Relaxed structures: ErCuSi

In ErCuSi, one Er atom in 8 was replaced by Y or Lu. All runs used one cell of 24 atoms, in which the atoms and the lattice relaxed.

ErCuSi (P63/mmc), spin-polarized, relaxed in PBEsol:
{"group": "P6_3/mmc", "cell": {"a": 4.09, "c": 7.39}, "sites": [["Cu", "2d", "1/3", "2/3", 0.75], ["Er", "2a", 0, 0, 0], ["Si", "2c", "1/3", "2/3", 0.25]]}

ErCuSi (P63/mmc), spin-polarized, relaxed in r2SCAN:
{"group": "P6_3/mmc", "cell": {"a": 4.098, "c": 7.435}, "sites": [["Cu", "2d", "1/3", "2/3", 0.75], ["Er", "2a", 0, 0, 0], ["Si", "2c", "1/3", "2/3", 0.25]]}

ErCuSi (P63/mmc), spin-polarized, relaxed in HSE06:
{"group": "P6_3/mmc", "cell": {"a": 4.14, "c": 7.383}, "sites": [["Cu", "2d", "1/3", "2/3", 0.75], ["Er", "2a", 0, 0, 0], ["Si", "2c", "1/3", "2/3", 0.25]]}

Lu substituting for Er in ErCuSi (P63/mmc), 1 in 8, spin-polarized, relaxed in PBEsol:
{"group": "P-3m1", "cell": {"a": 8.179, "c": 7.331}, "sites": [["Cu", "2d", "1/3", "2/3", 0.7506], ["Cu", "6i", 0.1663, 0.3326, 0.2461], ["Er", "1b", 0, 0, 0.5], ["Er", "3e", 0, 0.5, 0], ["Er", "3f", 0, 0.5, 0.5], ["Lu", "1a", 0, 0, 0], ["Si", "2d", "1/3", "2/3", 0.2528], ["Si", "6i", 0.1661, 0.3322, 0.7533]]}
